Computed properties of YMo2B6 (P6/mmm)

YMo2B6 was built from YNb2B6 (P6/mmm) by replacing Nb by Mo.

Method
Our DFT code relaxed the cell in r2SCAN, with our DFT code's soft PAW datasets, plane waves to 500 eV, Gaussian smearing of 0.1 eV. A copy was also relaxed with PBEsol (our DFT code) and the machine-learned potential MACE-MPA-0.

Computing times, on virtual CPUs of a shared AMD EPYC server
Method | k-points | One run
r2SCAN (our DFT code) | 7×7×9 | 23 s on 1 CPU
PBEsol (our DFT code) | 7×7×9 | 11 s on 1 CPU
OFR2 (VASP) | 7×7×9 | not given
r2SCAN+rVV10 (VASP) | 7×7×9 | not given
HSE06 (our DFT code) | 7×7×9 | 32 s on 4 CPUs
MACE-MPA-0 | n/a | under 1 s on 1 CPU
PBEsol+DMFT (w2dynamics) | 16×12×12 | not given
One run is the wall time to compute the 9-atom cell from scratch, at fixed geometry with those k-points, plus any analysis of its bands, orbitals and charges, which differs between methods. DMFT's k-points and times are for primitive cells, which can have fewer atoms, and one run covers its bands and all the iterations of its loop.

The density of states is a broadened average over interpolated bands, and can be 20% or more from the value at the Fermi level itself.

Structure
The crystal is hexagonal (P6/mmm). Its primitive cell in fractional coordinates:
a, b, c = 5.338, 5.338, 3.516 Å; α, β, γ = 90°, 90°, 120°
B 0.3401 0 0.5
B 0.6599 0 0.5
B 0.3401 0.3401 0.5
B 0.6599 0.6599 0.5
B 0 0.3401 0.5
B 0 0.6599 0.5
Y 0 0 0
Mo 0.3333 0.6667 0
Mo 0.6667 0.3333 0

Properties
Property | r2SCAN | PBEsol | MACE-MPA-0
Formation energy (eV/atom) | −0.418 | −0.470 | −0.432
Volume per atom (Å³) | 9.64 | 9.45 | 9.71
Bulk modulus (GPa) | n/a | 262 | 231
Density of states at E_F (states/eV per atom) | 0.46 | 0.47 | n/a
Shear modulus (GPa) | n/a | 171 | 165
Debye temperature from elasticity (K) | n/a | 785 | 774
Highest phonon at Γ (cm⁻¹) | n/a | 919 | 888

It has no band gap in r2SCAN, and the states at the Fermi level are mainly Mo d. It has none in HSE06 either. Dynamical mean-field theory (PBEsol+DMFT in w2dynamics; U = 3.2 eV and J = 0.53 eV on Mo d) describes the paramagnet at 600 K. Such results depend on U and J. The paramagnet is a Fermi liquid. It has a mass enhancement of 1.2 and no large unscreened d moment.

Stability
At 0 K, PBEsol finds an imaginary vibration in a supercell of 144 atoms, which may only come from too few k-points, though PBEsol in the program VASP finds no imaginary vibration at the zone centre.